Relaxed structures: YAl3O6

A uniaxial stress strained YAl3O6 along [0001]. Positive strain is tensile. Indices refer to the conventional cell of the ordered crystal (R3). The atoms and the rest of the lattice relaxed, so that the only stress is the imposed one.

YAl3O6 (R3), relaxed in BLYP (Quantum ESPRESSO):
{"group": "R3", "cell": {"a": 5.109, "c": 13.534}, "sites": [["Al", "3a", 0, 0, 0.1509], ["Al", "3a", 0, 0, 0.3564], ["Al", "3a", 0, 0, 0.8474], ["O", "9b", 0.0228, 0.3389, 0.4243], ["O", "9b", 0.0908, 0.736, 0.9165], ["Y", "3a", 0, 0, 0.623]]}

YAl3O6 (R3), relaxed in r2SCAN+D3(BJ) (our DFT code):
{"group": "R3", "cell": {"a": 5.008, "c": 13.133}, "sites": [["Al", "3a", 0, 0, 0.1539], ["Al", "3a", 0, 0, 0.645], ["Al", "3a", 0, 0, 0.8498], ["O", "9b", 0.0044, 0.3578, 0.9078], ["O", "9b", 0.02, 0.5901, 0.415], ["Y", "3a", 0, 0, 0.3828]]}

YAl3O6 (R3), relaxed in SCAN+rVV10 (VASP):
{"group": "R3", "cell": {"a": 5.007, "c": 13.125}, "sites": [["Al", "3a", 0, 0, 0.1538], ["Al", "3a", 0, 0, 0.6451], ["Al", "3a", 0, 0, 0.8499], ["O", "9b", 0.0043, 0.3578, 0.9077], ["O", "9b", 0.0202, 0.5899, 0.415], ["Y", "3a", 0, 0, 0.3829]]}

YAl3O6 (R3), relaxed in HSE06 (our DFT code):
{"group": "R3", "cell": {"a": 5.012, "c": 13.19}, "sites": [["Al", "3a", 0, 0, 0.1507], ["Al", "3a", 0, 0, 0.3551], ["Al", "3a", 0, 0, 0.8462], ["O", "9b", 0.0243, 0.3384, 0.4251], ["O", "9b", 0.0949, 0.741, 0.9178], ["Y", "3a", 0, 0, 0.6193]]}

YAl3O6 (R3), relaxed in HISS (our DFT code):
{"group": "R3", "cell": {"a": 4.995, "c": 13.139}, "sites": [["Al", "3a", 0, 0, 0.1505], ["Al", "3a", 0, 0, 0.355], ["Al", "3a", 0, 0, 0.8464], ["O", "9b", 0.0243, 0.3381, 0.4251], ["O", "9b", 0.0958, 0.7418, 0.9177], ["Y", "3a", 0, 0, 0.6194]]}

YAl3O6 (R3), relaxed in WC (SIESTA):
{"group": "R3", "cell": {"a": 5.048, "c": 13.158}, "sites": [["Al", "3a", 0, 0, 0.1538], ["Al", "3a", 0, 0, 0.6449], ["Al", "3a", 0, 0, 0.8512], ["O", "9b", 0.006, 0.3603, 0.9076], ["O", "9b", 0.0203, 0.5916, 0.4144], ["Y", "3a", 0, 0, 0.3842]]}

YAl3O6 (R3), +0.75% uniaxial strain along [0001], relaxed in r2SCAN (our DFT code):
{"group": "R3", "cell": {"a": 5.015, "c": 13.288}, "sites": [["Al", "3a", 0, 0, 0.1508], ["Al", "3a", 0, 0, 0.3552], ["Al", "3a", 0, 0, 0.846], ["O", "9b", 0.0239, 0.3381, 0.4252], ["O", "9b", 0.0959, 0.7425, 0.9177], ["Y", "3a", 0, 0, 0.6191]]}

YAl3O6 (R3), +0.75% uniaxial strain along [0001], relaxed in PBEsol (our DFT code):
{"group": "R3", "cell": {"a": 5.018, "c": 13.279}, "sites": [["Al", "3a", 0, 0, 0.154], ["Al", "3a", 0, 0, 0.6448], ["Al", "3a", 0, 0, 0.8496], ["O", "9b", 0.0062, 0.358, 0.9084], ["O", "9b", 0.0203, 0.5925, 0.4154], ["Y", "3a", 0, 0, 0.3804]]}

YAl3O6 (R3), +0.75% uniaxial strain along [0001], relaxed in BLYP (Quantum ESPRESSO):
{"group": "R3", "cell": {"a": 5.103, "c": 13.636}, "sites": [["Al", "3a", 0, 0, 0.1527], ["Al", "3a", 0, 0, 0.6434], ["Al", "3a", 0, 0, 0.8487], ["O", "9b", 0.0058, 0.3557, 0.9092], ["O", "9b", 0.0213, 0.5976, 0.4172], ["Y", "3a", 0, 0, 0.3759]]}

YAl3O6 (R3), +0.75% uniaxial strain along [0001], relaxed in SCAN+rVV10 (VASP):
{"group": "R3", "cell": {"a": 5.001, "c": 13.224}, "sites": [["Al", "3a", 0, 0, 0.1505], ["Al", "3a", 0, 0, 0.3549], ["Al", "3a", 0, 0, 0.846], ["O", "9b", 0.024, 0.3379, 0.4254], ["O", "9b", 0.0969, 0.7435, 0.918], ["Y", "3a", 0, 0, 0.6184]]}

YAl3O6 (R3), +0.75% uniaxial strain along [0001], relaxed in HSE06 (our DFT code):
{"group": "R3", "cell": {"a": 5.006, "c": 13.288}, "sites": [["Al", "3a", 0, 0, 0.151], ["Al", "3a", 0, 0, 0.3552], ["Al", "3a", 0, 0, 0.846], ["O", "9b", 0.0238, 0.3387, 0.4249], ["O", "9b", 0.0948, 0.741, 0.9175], ["Y", "3a", 0, 0, 0.6204]]}

YAl3O6 (R3), +0.75% uniaxial strain along [0001], relaxed in HISS (our DFT code):
{"group": "R3", "cell": {"a": 4.989, "c": 13.234}, "sites": [["Al", "3a", 0, 0, 0.1538], ["Al", "3a", 0, 0, 0.6449], ["Al", "3a", 0, 0, 0.8491], ["O", "9b", 0.005, 0.3572, 0.9084], ["O", "9b", 0.0205, 0.5915, 0.4159], ["Y", "3a", 0, 0, 0.3795]]}

YAl3O6 (R3), +0.75% uniaxial strain along [0001], relaxed in WC (SIESTA):
{"group": "R3", "cell": {"a": 5.042, "c": 13.256}, "sites": [["Al", "3a", 0, 0, 0.154], ["Al", "3a", 0, 0, 0.6448], ["Al", "3a", 0, 0, 0.8508], ["O", "9b", 0.0063, 0.3599, 0.9078], ["O", "9b", 0.0202, 0.5915, 0.4146], ["Y", "3a", 0, 0, 0.383]]}

YAl3O6 (R3), +1.5% uniaxial strain along [0001], relaxed in r2SCAN (our DFT code):
{"group": "R3", "cell": {"a": 5.009, "c": 13.386}, "sites": [["Al", "3a", 0, 0, 0.1542], ["Al", "3a", 0, 0, 0.6447], ["Al", "3a", 0, 0, 0.8488], ["O", "9b", 0.005, 0.3568, 0.9083], ["O", "9b", 0.02, 0.5909, 0.4159], ["Y", "3a", 0, 0, 0.3798]]}

YAl3O6 (R3), +1.5% uniaxial strain along [0001], relaxed in PBEsol (our DFT code):
{"group": "R3", "cell": {"a": 5.011, "c": 13.378}, "sites": [["Al", "3a", 0, 0, 0.1508], ["Al", "3a", 0, 0, 0.3553], ["Al", "3a", 0, 0, 0.8458], ["O", "9b", 0.0243, 0.3398, 0.4248], ["O", "9b", 0.0944, 0.7408, 0.9177], ["Y", "3a", 0, 0, 0.6207]]}

YAl3O6 (R3), +1.5% uniaxial strain along [0001], relaxed in BLYP (Quantum ESPRESSO):
{"group": "R3", "cell": {"a": 5.097, "c": 13.738}, "sites": [["Al", "3a", 0, 0, 0.1529], ["Al", "3a", 0, 0, 0.643], ["Al", "3a", 0, 0, 0.8482], ["O", "9b", 0.0059, 0.3552, 0.9094], ["O", "9b", 0.0211, 0.5979, 0.4176], ["Y", "3a", 0, 0, 0.3749]]}

YAl3O6 (R3), +1.5% uniaxial strain along [0001], relaxed in SCAN+rVV10 (VASP):
{"group": "R3", "cell": {"a": 4.995, "c": 13.322}, "sites": [["Al", "3a", 0, 0, 0.1508], ["Al", "3a", 0, 0, 0.355], ["Al", "3a", 0, 0, 0.8458], ["O", "9b", 0.0236, 0.3382, 0.4252], ["O", "9b", 0.0967, 0.7434, 0.9177], ["Y", "3a", 0, 0, 0.6197]]}

YAl3O6 (R3), +1.5% uniaxial strain along [0001], relaxed in HSE06 (our DFT code):
{"group": "R3", "cell": {"a": 5.0, "c": 13.387}, "sites": [["Al", "3a", 0, 0, 0.1514], ["Al", "3a", 0, 0, 0.3554], ["Al", "3a", 0, 0, 0.8458], ["O", "9b", 0.0234, 0.3389, 0.4248], ["O", "9b", 0.0945, 0.7409, 0.9172], ["Y", "3a", 0, 0, 0.6216]]}

YAl3O6 (R3), +1.5% uniaxial strain along [0001], relaxed in HISS (our DFT code):
{"group": "R3", "cell": {"a": 4.983, "c": 13.332}, "sites": [["Al", "3a", 0, 0, 0.1513], ["Al", "3a", 0, 0, 0.3553], ["Al", "3a", 0, 0, 0.846], ["O", "9b", 0.0235, 0.3386, 0.4248], ["O", "9b", 0.0954, 0.7418, 0.9172], ["Y", "3a", 0, 0, 0.6217]]}

YAl3O6 (R3), +1.5% uniaxial strain along [0001], relaxed in WC (SIESTA):
{"group": "R3", "cell": {"a": 5.035, "c": 13.354}, "sites": [["Al", "3a", 0, 0, 0.1497], ["Al", "3a", 0, 0, 0.3553], ["Al", "3a", 0, 0, 0.8457], ["O", "9b", 0.0262, 0.34, 0.4253], ["O", "9b", 0.0954, 0.742, 0.9184], ["Y", "3a", 0, 0, 0.6181]]}

YAl3O6 (R3), +2.25% uniaxial strain along [0001], relaxed in r2SCAN (our DFT code):
{"group": "R3", "cell": {"a": 5.003, "c": 13.485}, "sites": [["Al", "3a", 0, 0, 0.1544], ["Al", "3a", 0, 0, 0.6445], ["Al", "3a", 0, 0, 0.8484], ["O", "9b", 0.0053, 0.3563, 0.9085], ["O", "9b", 0.0198, 0.591, 0.4162], ["Y", "3a", 0, 0, 0.3787]]}

YAl3O6 (R3), +2.25% uniaxial strain along [0001], relaxed in PBEsol (our DFT code):
{"group": "R3", "cell": {"a": 5.005, "c": 13.477}, "sites": [["Al", "3a", 0, 0, 0.1512], ["Al", "3a", 0, 0, 0.3554], ["Al", "3a", 0, 0, 0.8456], ["O", "9b", 0.0238, 0.34, 0.4246], ["O", "9b", 0.0941, 0.7407, 0.9174], ["Y", "3a", 0, 0, 0.6218]]}

YAl3O6 (R3), +2.25% uniaxial strain along [0001], relaxed in BLYP (Quantum ESPRESSO):
{"group": "R3", "cell": {"a": 5.092, "c": 13.839}, "sites": [["Al", "3a", 0, 0, 0.1522], ["Al", "3a", 0, 0, 0.3574], ["Al", "3a", 0, 0, 0.847], ["O", "9b", 0.0214, 0.3393, 0.4237], ["O", "9b", 0.0892, 0.735, 0.9154], ["Y", "3a", 0, 0, 0.6261]]}

YAl3O6 (R3), +2.25% uniaxial strain along [0001], relaxed in r2SCAN+D3(BJ) (our DFT code):
{"group": "R3", "cell": {"a": 4.989, "c": 13.429}, "sites": [["Al", "3a", 0, 0, 0.1545], ["Al", "3a", 0, 0, 0.6447], ["Al", "3a", 0, 0, 0.8486], ["O", "9b", 0.0052, 0.3565, 0.9084], ["O", "9b", 0.0196, 0.59, 0.4159], ["Y", "3a", 0, 0, 0.3794]]}

YAl3O6 (R3), +2.25% uniaxial strain along [0001], relaxed in SCAN+rVV10 (VASP):
{"group": "R3", "cell": {"a": 4.989, "c": 13.421}, "sites": [["Al", "3a", 0, 0, 0.1512], ["Al", "3a", 0, 0, 0.3551], ["Al", "3a", 0, 0, 0.8456], ["O", "9b", 0.0231, 0.3384, 0.425], ["O", "9b", 0.0965, 0.7433, 0.9174], ["Y", "3a", 0, 0, 0.6208]]}

YAl3O6 (R3), +2.25% uniaxial strain along [0001], relaxed in HSE06 (our DFT code):
{"group": "R3", "cell": {"a": 4.994, "c": 13.486}, "sites": [["Al", "3a", 0, 0, 0.1518], ["Al", "3a", 0, 0, 0.3555], ["Al", "3a", 0, 0, 0.8456], ["O", "9b", 0.023, 0.3391, 0.4246], ["O", "9b", 0.0942, 0.7407, 0.9169], ["Y", "3a", 0, 0, 0.6227]]}

YAl3O6 (R3), +2.25% uniaxial strain along [0001], relaxed in HISS (our DFT code):
{"group": "R3", "cell": {"a": 4.977, "c": 13.431}, "sites": [["Al", "3a", 0, 0, 0.1517], ["Al", "3a", 0, 0, 0.3554], ["Al", "3a", 0, 0, 0.8458], ["O", "9b", 0.023, 0.3388, 0.4246], ["O", "9b", 0.0951, 0.7416, 0.9169], ["Y", "3a", 0, 0, 0.6227]]}

YAl3O6 (R3), +2.25% uniaxial strain along [0001], relaxed in WC (SIESTA):
{"group": "R3", "cell": {"a": 5.029, "c": 13.453}, "sites": [["Al", "3a", 0, 0, 0.1501], ["Al", "3a", 0, 0, 0.3554], ["Al", "3a", 0, 0, 0.8454], ["O", "9b", 0.0258, 0.3402, 0.4251], ["O", "9b", 0.0953, 0.742, 0.9182], ["Y", "3a", 0, 0, 0.6193]]}

YAl3O6 (R3), +2.25% uniaxial strain along [0001], other dimensions held, relaxed in r2SCAN (our DFT code):
{"group": "R3", "cell": {"a": 5.021, "c": 13.485}, "sites": [["Al", "3a", 0, 0, 0.1516], ["Al", "3a", 0, 0, 0.3556], ["Al", "3a", 0, 0, 0.8459], ["O", "9b", 0.0232, 0.3386, 0.4248], ["O", "9b", 0.095, 0.7414, 0.917], ["Y", "3a", 0, 0, 0.6214]]}

YAl3O6 (R3), +2.25% uniaxial strain along [0001], other dimensions held, relaxed in PBEsol (our DFT code):
{"group": "R3", "cell": {"a": 5.025, "c": 13.477}, "sites": [["Al", "3a", 0, 0, 0.1541], ["Al", "3a", 0, 0, 0.6445], ["Al", "3a", 0, 0, 0.8488], ["O", "9b", 0.0067, 0.3573, 0.9088], ["O", "9b", 0.0204, 0.5936, 0.4161], ["Y", "3a", 0, 0, 0.3781]]}

YAl3O6 (R3), +2.25% uniaxial strain along [0001], other dimensions held, relaxed in BLYP (Quantum ESPRESSO):
{"group": "R3", "cell": {"a": 5.109, "c": 13.839}, "sites": [["Al", "3a", 0, 0, 0.1522], ["Al", "3a", 0, 0, 0.3575], ["Al", "3a", 0, 0, 0.8473], ["O", "9b", 0.0215, 0.3393, 0.4237], ["O", "9b", 0.0887, 0.7342, 0.9152], ["Y", "3a", 0, 0, 0.6262]]}

YAl3O6 (R3), +2.25% uniaxial strain along [0001], other dimensions held, relaxed in SCAN+rVV10 (VASP):
{"group": "R3", "cell": {"a": 5.007, "c": 13.421}, "sites": [["Al", "3a", 0, 0, 0.1512], ["Al", "3a", 0, 0, 0.3552], ["Al", "3a", 0, 0, 0.8459], ["O", "9b", 0.0233, 0.3384, 0.425], ["O", "9b", 0.0959, 0.7424, 0.9173], ["Y", "3a", 0, 0, 0.6209]]}

YAl3O6 (R3), +2.25% uniaxial strain along [0001], other dimensions held, relaxed in HSE06 (our DFT code):
{"group": "R3", "cell": {"a": 5.012, "c": 13.486}, "sites": [["Al", "3a", 0, 0, 0.1518], ["Al", "3a", 0, 0, 0.3557], ["Al", "3a", 0, 0, 0.8459], ["O", "9b", 0.0231, 0.3391, 0.4245], ["O", "9b", 0.0937, 0.7398, 0.9168], ["Y", "3a", 0, 0, 0.6228]]}

YAl3O6 (R3), +2.25% uniaxial strain along [0001], other dimensions held, relaxed in HISS (our DFT code):
{"group": "R3", "cell": {"a": 4.996, "c": 13.431}, "sites": [["Al", "3a", 0, 0, 0.1517], ["Al", "3a", 0, 0, 0.3555], ["Al", "3a", 0, 0, 0.8461], ["O", "9b", 0.0232, 0.3388, 0.4246], ["O", "9b", 0.0946, 0.7407, 0.9167], ["Y", "3a", 0, 0, 0.6229]]}

YAl3O6 (R3), +2.25% uniaxial strain along [0001], other dimensions held, relaxed in WC (SIESTA):
{"group": "R3", "cell": {"a": 5.048, "c": 13.453}, "sites": [["Al", "3a", 0, 0, 0.1543], ["Al", "3a", 0, 0, 0.6446], ["Al", "3a", 0, 0, 0.8499], ["O", "9b", 0.007, 0.3593, 0.9082], ["O", "9b", 0.0204, 0.5924, 0.4153], ["Y", "3a", 0, 0, 0.3807]]}
